Relaxed structures: Ta3W4Mo

One point defect at a time was put into Ta3W4Mo: Mo vacancy; W-on-Ta antisite. The perfect cell has 32 atoms. Its lattice was held, and the atoms relaxed.

Ta3W4Mo (R3), relaxed in r2SCAN:
{"group": "R3", "cell": {"a": 7.248, "c": 8.887}, "sites": [["Mo", "3a", 0, 0, 0.9954], ["Ta", "9b", 0.0855, 0.4183, 0.9167], ["W", "3a", 0, 0, 0.505], ["W", "9b", 0.0796, 0.6674, 0.4165]]}

Ta3W4Mo (R3), relaxed in PBEsol:
{"group": "R3", "cell": {"a": 7.212, "c": 8.836}, "sites": [["Mo", "3a", 0, 0, 0.9954], ["Ta", "9b", 0.0854, 0.4182, 0.9167], ["W", "3a", 0, 0, 0.5051], ["W", "9b", 0.0798, 0.6674, 0.4165]]}

Ta3W4Mo (R3), relaxed in r2SCAN+rVV10:
{"group": "R3", "cell": {"a": 7.229, "c": 8.862}, "sites": [["Mo", "3a", 0, 0, 0.9954], ["Ta", "9b", 0.0855, 0.4183, 0.9167], ["W", "3a", 0, 0, 0.505], ["W", "9b", 0.0797, 0.6674, 0.4165]]}

A neutral Mo vacancy in Ta3W4Mo (R3), 32-atom cell, relaxed in r2SCAN:
{"group": "R3", "cell": {"a": 14.496, "c": 8.887}, "sites": [["Mo", "9b", 0.1672, 0.8325, 0.3303], ["Ta", "9b", 0.0002, 0.3756, 0.2499], ["Ta", "9b", 0.0019, 0.8759, 0.2517], ["Ta", "9b", 0.0434, 0.833, 0.5824], ["Ta", "9b", 0.1703, 0.7086, 0.5844], ["W", "3a", 0, 0, 0.503], ["W", "9b", 0.0007, 0.1286, 0.7458], ["W", "9b", 0.0014, 0.6278, 0.7487], ["W", "9b", 0.0409, 0.2121, 0.0868], ["W", "9b", 0.1664, 0.8326, 0.8377], ["W", "9b", 0.1674, 0.4597, 0.083]]}

A neutral Mo vacancy in Ta3W4Mo (R3), 32-atom cell, relaxed in PBEsol:
{"group": "R3", "cell": {"a": 14.425, "c": 8.836}, "sites": [["Mo", "9b", 0.167, 0.8325, 0.3304], ["Ta", "9b", 0.0003, 0.3756, 0.2499], ["Ta", "9b", 0.0015, 0.8761, 0.2509], ["Ta", "9b", 0.0433, 0.833, 0.5824], ["Ta", "9b", 0.1703, 0.7085, 0.5848], ["W", "3a", 0, 0, 0.503], ["W", "9b", 0.001, 0.1284, 0.7465], ["W", "9b", 0.0014, 0.6277, 0.7487], ["W", "9b", 0.0408, 0.2116, 0.0862], ["W", "9b", 0.1664, 0.8327, 0.8378], ["W", "9b", 0.1675, 0.4598, 0.083]]}

A neutral Mo vacancy in Ta3W4Mo (R3), 32-atom cell, relaxed in r2SCAN+rVV10:
{"group": "R3", "cell": {"a": 14.459, "c": 8.862}, "sites": [["Mo", "9b", 0.1672, 0.8325, 0.3303], ["Ta", "9b", 0.0002, 0.3756, 0.25], ["Ta", "9b", 0.0018, 0.876, 0.2513], ["Ta", "9b", 0.0434, 0.833, 0.5824], ["Ta", "9b", 0.1705, 0.7085, 0.5846], ["W", "3a", 0, 0, 0.5029], ["W", "9b", 0.0009, 0.1284, 0.7463], ["W", "9b", 0.0014, 0.6277, 0.7487], ["W", "9b", 0.0408, 0.2117, 0.0864], ["W", "9b", 0.1664, 0.8326, 0.8377], ["W", "9b", 0.1674, 0.4598, 0.083]]}

A neutral W-on-Ta antisite in Ta3W4Mo (R3), 32-atom cell, relaxed in r2SCAN:
32
Lattice="0 8.3695 2.9623 7.2482 4.1848 -2.9623 -7.2482 4.1848 -2.9623" pbc="T T T"
W -3.625 6.277 -4.402
W 3.621 6.274 -4.401
W -0.007 12.536 -4.394
Ta -0.898 6.814 -3.705
Ta 1.797 8.376 -3.702
W -0.895 9.92 -3.7
W -2.708 4.68 -2.223
W 4.565 4.695 -2.204
W -5.464 6.284 -2.219
W 1.785 6.286 -2.219
W -2.702 7.87 -2.228
W 4.546 7.863 -2.223
W 0.895 10.946 -2.238
W -1.837 12.56 -2.222
W 0.92 14.146 -2.228
W -0.006 8.379 -1.45
Ta -0.899 2.622 -0.738
Ta 1.8 4.189 -0.736
Ta -0.898 5.743 -0.736
Ta -4.523 8.902 -0.745
Ta 2.725 8.9 -0.743
Ta -1.823 10.467 -0.743
Ta 5.425 10.466 -0.738
Ta -4.532 12.015 -0.746
Ta 2.723 12.018 -0.74
Mo -3.623 6.278 -0.038
Mo 3.643 6.274 -0.047
Mo 0.004 12.555 -0.039
W 0.913 6.774 0.739
W -1.837 8.378 0.741
W 0.92 9.958 0.737
Mo -0.006 8.38 2.935

A neutral W-on-Ta antisite in Ta3W4Mo (R3), 32-atom cell, relaxed in PBEsol:
32
Lattice="0 8.3281 2.9454 7.2124 4.1641 -2.9454 -7.2124 4.1641 -2.9454" pbc="T T T"
W -3.608 6.246 -4.377
W 3.603 6.243 -4.376
W -0.007 12.474 -4.369
Ta -0.894 6.78 -3.685
Ta 1.789 8.335 -3.68
W -0.892 9.871 -3.68
W -2.695 4.659 -2.211
W 4.539 4.672 -2.194
W -5.436 6.253 -2.206
W 1.777 6.255 -2.206
W -2.689 7.831 -2.216
W 4.523 7.822 -2.21
W 0.893 10.895 -2.223
W -1.825 12.497 -2.21
W 0.915 14.075 -2.215
W -0.006 8.337 -1.441
Ta -0.895 2.608 -0.733
Ta 1.791 4.169 -0.733
Ta -0.895 5.714 -0.733
Ta -4.5 8.857 -0.74
Ta 2.712 8.855 -0.738
Ta -1.812 10.415 -0.74
Ta 5.399 10.414 -0.735
Ta -4.509 11.956 -0.741
Ta 2.709 11.959 -0.736
Mo -3.605 6.247 -0.038
Mo 3.624 6.243 -0.046
Mo 0.004 12.493 -0.039
W 0.909 6.742 0.735
W -1.826 8.335 0.737
W 0.915 9.907 0.734
Mo -0.005 8.338 2.918

A neutral W-on-Ta antisite in Ta3W4Mo (R3), 32-atom cell, relaxed in r2SCAN+rVV10:
32
Lattice="0 8.3479 2.9541 7.2295 4.1739 -2.9541 -7.2295 4.1739 -2.9541" pbc="T T T"
W -3.616 6.261 -4.39
W 3.612 6.258 -4.389
W -0.007 12.504 -4.382
Ta -0.896 6.796 -3.695
Ta 1.792 8.354 -3.692
W -0.893 9.894 -3.69
W -2.701 4.668 -2.217
W 4.552 4.683 -2.199
W -5.449 6.268 -2.213
W 1.781 6.269 -2.213
W -2.695 7.85 -2.222
W 4.534 7.843 -2.217
W 0.893 10.919 -2.232
W -1.832 12.527 -2.216
W 0.918 14.109 -2.222
W -0.006 8.357 -1.446
Ta -0.897 2.616 -0.735
Ta 1.795 4.179 -0.735
Ta -0.896 5.728 -0.734
Ta -4.511 8.879 -0.743
Ta 2.718 8.877 -0.74
Ta -1.818 10.44 -0.741
Ta 5.411 10.439 -0.736
Ta -4.52 11.984 -0.744
Ta 2.716 11.987 -0.738
Mo -3.614 6.262 -0.038
Mo 3.633 6.258 -0.047
Mo 0.004 12.522 -0.039
W 0.911 6.757 0.737
W -1.832 8.355 0.739
W 0.918 9.932 0.735
Mo -0.006 8.358 2.926
